Relaxed structures: NbRu3

The amount of Co in NbRu3 was varied, by putting it in place of one Ru atom in cells of 32, 16 and 8 atoms. In each cell the atoms and the lattice relaxed.

NbRu3 (Pm-3m), relaxed in LDA (VASP):
{"group": "Pm-3m", "cell": {"a": 3.83}, "sites": [["Nb", "1a", 0, 0, 0], ["Ru", "3c", 0, 0.5, 0.5]]}

NbRu3 (Pm-3m), relaxed in LAK (VASP):
{"group": "Pm-3m", "cell": {"a": 3.938}, "sites": [["Nb", "1a", 0, 0, 0], ["Ru", "3c", 0, 0.5, 0.5]]}

Co substituting for Ru in NbRu3 (Pm-3m), 4.17% Co, relaxed in r2SCAN (our DFT code):
{"group": "P4/mmm", "cell": {"a": 7.725, "c": 7.724}, "sites": [["Co", "1a", 0, 0, 0], ["Nb", "4j", 0.2478, 0.2478, 0], ["Nb", "4k", 0.25, 0.25, 0.5], ["Ru", "1b", 0, 0, 0.5], ["Ru", "1c", 0.5, 0.5, 0], ["Ru", "1d", 0.5, 0.5, 0.5], ["Ru", "2e", 0, 0.5, 0.5], ["Ru", "2f", 0, 0.5, 0], ["Ru", "8s", 0, 0.2469, 0.2476], ["Ru", "8t", 0.2498, 0.5, 0.2494]]}

Co substituting for Ru in NbRu3 (Pm-3m), 4.17% Co, relaxed in PBEsol (our DFT code):
{"group": "P4/mmm", "cell": {"a": 7.686, "c": 7.681}, "sites": [["Co", "1a", 0, 0, 0], ["Nb", "4j", 0.2478, 0.2478, 0], ["Nb", "4k", 0.2501, 0.2501, 0.5], ["Ru", "1b", 0, 0, 0.5], ["Ru", "1c", 0.5, 0.5, 0], ["Ru", "1d", 0.5, 0.5, 0.5], ["Ru", "2e", 0, 0.5, 0.5], ["Ru", "2f", 0, 0.5, 0], ["Ru", "8s", 0, 0.2471, 0.2479], ["Ru", "8t", 0.2499, 0.5, 0.2493]]}

Co substituting for Ru in NbRu3 (Pm-3m), 4.17% Co, relaxed in HSE06 (our DFT code):
{"group": "P4/mmm", "cell": {"a": 7.675, "c": 7.682}, "sites": [["Co", "1a", 0, 0, 0], ["Nb", "4j", 0.2486, 0.2486, 0], ["Nb", "4k", 0.2499, 0.2499, 0.5], ["Ru", "1b", 0, 0, 0.5], ["Ru", "1c", 0.5, 0.5, 0], ["Ru", "1d", 0.5, 0.5, 0.5], ["Ru", "2e", 0, 0.5, 0.5], ["Ru", "2f", 0, 0.5, 0], ["Ru", "8s", 0, 0.2465, 0.2478], ["Ru", "8t", 0.2493, 0.5, 0.2495]]}

Co substituting for Ru in NbRu3 (Pm-3m), 8.33% Co, relaxed in r2SCAN (our DFT code):
{"group": "I4/mmm", "cell": {"a": 7.704, "c": 7.708}, "sites": [["Co", "2a", 0, 0, 0], ["Nb", "8h", 0.2473, 0.2473, 0], ["Ru", "2b", 0, 0, 0.5], ["Ru", "4c", 0, 0.5, 0], ["Ru", "16n", 0, 0.247, 0.2485]]}

Co substituting for Ru in NbRu3 (Pm-3m), 8.33% Co, relaxed in PBEsol (our DFT code):
{"group": "I4/mmm", "cell": {"a": 7.665, "c": 7.667}, "sites": [["Co", "2a", 0, 0, 0], ["Nb", "8h", 0.2474, 0.2474, 0], ["Ru", "2b", 0, 0, 0.5], ["Ru", "4c", 0, 0.5, 0], ["Ru", "16n", 0, 0.2472, 0.2488]]}

Co substituting for Ru in NbRu3 (Pm-3m), 8.33% Co, relaxed in HSE06 (our DFT code):
{"group": "I4/mmm", "cell": {"a": 7.644, "c": 7.688}, "sites": [["Co", "2a", 0, 0, 0], ["Nb", "8h", 0.2479, 0.2479, 0], ["Ru", "2b", 0, 0, 0.5], ["Ru", "4c", 0, 0.5, 0], ["Ru", "16n", 0, 0.2471, 0.2484]]}

Co substituting for Ru in NbRu3 (Pm-3m), 16.7% Co, relaxed in r2SCAN (our DFT code):
{"group": "I4/mmm", "cell": {"a": 5.425, "c": 7.668}, "sites": [["Co", "2b", 0, 0, 0.5], ["Nb", "4c", 0, 0.5, 0], ["Ru", "2a", 0, 0, 0], ["Ru", "8f", 0.25, 0.25, 0.25]]}

Co substituting for Ru in NbRu3 (Pm-3m), 16.7% Co, relaxed in PBEsol (our DFT code):
{"group": "I4/mmm", "cell": {"a": 5.398, "c": 7.626}, "sites": [["Co", "2b", 0, 0, 0.5], ["Nb", "4c", 0, 0.5, 0], ["Ru", "2a", 0, 0, 0], ["Ru", "8f", 0.25, 0.25, 0.25]]}

Co substituting for Ru in NbRu3 (Pm-3m), 16.7% Co, relaxed in LDA (VASP):
{"group": "I4/mmm", "cell": {"a": 5.364, "c": 7.586}, "sites": [["Co", "2a", 0, 0, 0], ["Nb", "4c", 0, 0.5, 0], ["Ru", "2b", 0, 0, 0.5], ["Ru", "8f", 0.25, 0.25, 0.25]]}

Co substituting for Ru in NbRu3 (Pm-3m), 16.7% Co, relaxed in LAK (VASP):
{"group": "I4/mmm", "cell": {"a": 5.513, "c": 7.815}, "sites": [["Co", "2b", 0, 0, 0.5], ["Nb", "4c", 0, 0.5, 0], ["Ru", "2a", 0, 0, 0], ["Ru", "8f", 0.25, 0.25, 0.25]]}

Co substituting for Ru in NbRu3 (Pm-3m), 16.7% Co, relaxed in HSE06 (our DFT code):
{"group": "I4/mmm", "cell": {"a": 5.374, "c": 7.673}, "sites": [["Co", "2b", 0, 0, 0.5], ["Nb", "4c", 0, 0.5, 0], ["Ru", "2a", 0, 0, 0], ["Ru", "8f", 0.25, 0.25, 0.25]]}
